Relaxed structures: Ti2Ag

In Ti2Ag, one Ti atom in 18 was replaced by Si, As or Y. All runs used one cell of 27 atoms, in which the atoms and the lattice relaxed.

Si substituting for Ti in Ti2Ag (I4/mmm), 1 in 18, relaxed in r2SCAN:
{"group": "I4mm", "cell": {"a": 8.674, "c": 12.137}, "sites": [["Ag", "2a", 0, 0, 0.3367], ["Ag", "8c", 0.166, 0.166, 0.8375], ["Ag", "8d", 0, 0.3354, 0.3291], ["Si", "2a", 0, 0, 0.64], ["Ti", "2a", 0, 0, 0.0066], ["Ti", "8c", 0.1643, 0.1643, 0.1614], ["Ti", "8c", 0.1686, 0.1686, 0.5032], ["Ti", "8d", 0, 0.3202, 0.6642], ["Ti", "8d", 0, 0.3375, 0.0088]]}

Si substituting for Ti in Ti2Ag (I4/mmm), 1 in 18, relaxed in PBEsol:
{"group": "I4mm", "cell": {"a": 8.584, "c": 12.043}, "sites": [["Ag", "2a", 0, 0, 0.3373], ["Ag", "8c", 0.1657, 0.1657, 0.8363], ["Ag", "8d", 0, 0.335, 0.3298], ["Si", "2a", 0, 0, 0.6434], ["Ti", "2a", 0, 0, 0.006], ["Ti", "8c", 0.1641, 0.1641, 0.1617], ["Ti", "8c", 0.1686, 0.1686, 0.5034], ["Ti", "8d", 0, 0.3219, 0.6642], ["Ti", "8d", 0, 0.3372, 0.008]]}

Si substituting for Ti in Ti2Ag (I4/mmm), 1 in 18, relaxed in r2SCAN+SOC:
{"group": "I4mm", "cell": {"a": 8.68, "c": 12.116}, "sites": [["Ag", "2a", 0, 0, 0.3367], ["Ag", "8c", 0.166, 0.166, 0.8375], ["Ag", "8d", 0, 0.3355, 0.329], ["Si", "2a", 0, 0, 0.6398], ["Ti", "2a", 0, 0, 0.0066], ["Ti", "8c", 0.1644, 0.1644, 0.1616], ["Ti", "8c", 0.1686, 0.1686, 0.5029], ["Ti", "8d", 0, 0.3202, 0.6643], ["Ti", "8d", 0, 0.3376, 0.0089]]}

Si substituting for Ti in Ti2Ag (I4/mmm), 1 in 18, relaxed in HSE06:
{"group": "I4mm", "cell": {"a": 8.703, "c": 12.086}, "sites": [["Ag", "2a", 0, 0, 0.3373], ["Ag", "8c", 0.1661, 0.1661, 0.8363], ["Ag", "8d", 0, 0.335, 0.3296], ["Si", "2a", 0, 0, 0.6407], ["Ti", "2a", 0, 0, 0.0067], ["Ti", "8c", 0.164, 0.164, 0.1595], ["Ti", "8c", 0.1681, 0.1681, 0.5054], ["Ti", "8d", 0, 0.3223, 0.663], ["Ti", "8d", 0, 0.337, 0.01]]}

As substituting for Ti in Ti2Ag (I4/mmm), 1 in 18, relaxed in r2SCAN:
{"group": "I4mm", "cell": {"a": 8.628, "c": 12.329}, "sites": [["Ag", "2a", 0, 0, 0.3347], ["Ag", "8c", 0.1677, 0.1677, 0.8415], ["Ag", "8d", 0, 0.3359, 0.328], ["As", "2a", 0, 0, 0.6356], ["Ti", "2a", 0, 0, 0.0083], ["Ti", "8c", 0.165, 0.165, 0.161], ["Ti", "8c", 0.1701, 0.1701, 0.5009], ["Ti", "8d", 0, 0.3178, 0.6644], ["Ti", "8d", 0, 0.338, 0.0096]]}

As substituting for Ti in Ti2Ag (I4/mmm), 1 in 18, relaxed in PBEsol:
{"group": "I4mm", "cell": {"a": 8.533, "c": 12.238}, "sites": [["Ag", "2a", 0, 0, 0.3353], ["Ag", "8c", 0.1671, 0.1671, 0.8405], ["Ag", "8d", 0, 0.3358, 0.3286], ["As", "2a", 0, 0, 0.6372], ["Ti", "2a", 0, 0, 0.008], ["Ti", "8c", 0.1649, 0.1649, 0.1616], ["Ti", "8c", 0.1702, 0.1702, 0.5007], ["Ti", "8d", 0, 0.319, 0.6644], ["Ti", "8d", 0, 0.3378, 0.009]]}

As substituting for Ti in Ti2Ag (I4/mmm), 1 in 18, relaxed in r2SCAN+SOC:
{"group": "I4mm", "cell": {"a": 8.635, "c": 12.303}, "sites": [["Ag", "2a", 0, 0, 0.3346], ["Ag", "8c", 0.1677, 0.1677, 0.8416], ["Ag", "8d", 0, 0.336, 0.3279], ["As", "2a", 0, 0, 0.6354], ["Ti", "2a", 0, 0, 0.0083], ["Ti", "8c", 0.1651, 0.1651, 0.161], ["Ti", "8c", 0.1701, 0.1701, 0.5007], ["Ti", "8d", 0, 0.3177, 0.6646], ["Ti", "8d", 0, 0.3381, 0.0097]]}

As substituting for Ti in Ti2Ag (I4/mmm), 1 in 18, relaxed in HSE06:
{"group": "I4mm", "cell": {"a": 8.662, "c": 12.264}, "sites": [["Ag", "2a", 0, 0, 0.3352], ["Ag", "8c", 0.168, 0.168, 0.8417], ["Ag", "8d", 0, 0.3356, 0.3272], ["As", "2a", 0, 0, 0.6387], ["Ti", "2a", 0, 0, 0.0095], ["Ti", "8c", 0.165, 0.165, 0.1588], ["Ti", "8c", 0.1693, 0.1693, 0.5029], ["Ti", "8d", 0, 0.3186, 0.6629], ["Ti", "8d", 0, 0.3379, 0.0106]]}

Y substituting for Ti in Ti2Ag (I4/mmm), 1 in 18, relaxed in r2SCAN:
{"group": "I4mm", "cell": {"a": 8.908, "c": 11.956}, "sites": [["Ag", "2a", 0, 0, 0.3378], ["Ag", "8c", 0.1763, 0.1763, 0.8373], ["Ag", "8d", 0, 0.3318, 0.3331], ["Ti", "2a", 0, 0, 0.0031], ["Ti", "8c", 0.1657, 0.1657, 0.1592], ["Ti", "8c", 0.1687, 0.1687, 0.5047], ["Ti", "8d", 0, 0.3318, 0.0017], ["Ti", "8d", 0, 0.3415, 0.6585], ["Y", "2a", 0, 0, 0.681]]}

Y substituting for Ti in Ti2Ag (I4/mmm), 1 in 18, relaxed in PBEsol:
{"group": "I4mm", "cell": {"a": 8.808, "c": 11.87}, "sites": [["Ag", "2a", 0, 0, 0.3389], ["Ag", "8c", 0.175, 0.175, 0.8367], ["Ag", "8d", 0, 0.3321, 0.3333], ["Ti", "2a", 0, 0, 0.0029], ["Ti", "8c", 0.1654, 0.1654, 0.1599], ["Ti", "8c", 0.1695, 0.1695, 0.5043], ["Ti", "8d", 0, 0.3319, 0.0019], ["Ti", "8d", 0, 0.3413, 0.659], ["Y", "2a", 0, 0, 0.678]]}

Y substituting for Ti in Ti2Ag (I4/mmm), 1 in 18, relaxed in r2SCAN+SOC:
{"group": "I4mm", "cell": {"a": 8.909, "c": 11.946}, "sites": [["Ag", "2a", 0, 0, 0.3377], ["Ag", "8c", 0.1763, 0.1763, 0.8372], ["Ag", "8d", 0, 0.3318, 0.3332], ["Ti", "2a", 0, 0, 0.0029], ["Ti", "8c", 0.1658, 0.1658, 0.1592], ["Ti", "8c", 0.1687, 0.1687, 0.5046], ["Ti", "8d", 0, 0.3319, 0.0017], ["Ti", "8d", 0, 0.3414, 0.6586], ["Y", "2a", 0, 0, 0.6809]]}

Y substituting for Ti in Ti2Ag (I4/mmm), 1 in 18, relaxed in HSE06:
{"group": "I4mm", "cell": {"a": 8.897, "c": 12.023}, "sites": [["Ag", "2a", 0, 0, 0.3377], ["Ag", "8c", 0.1759, 0.1759, 0.838], ["Ag", "8d", 0, 0.3322, 0.3324], ["Ti", "2a", 0, 0, 0.0061], ["Ti", "8c", 0.1662, 0.1662, 0.1577], ["Ti", "8c", 0.1683, 0.1683, 0.5062], ["Ti", "8d", 0, 0.3315, 0.0032], ["Ti", "8d", 0, 0.3411, 0.6561], ["Y", "2a", 0, 0, 0.6815]]}
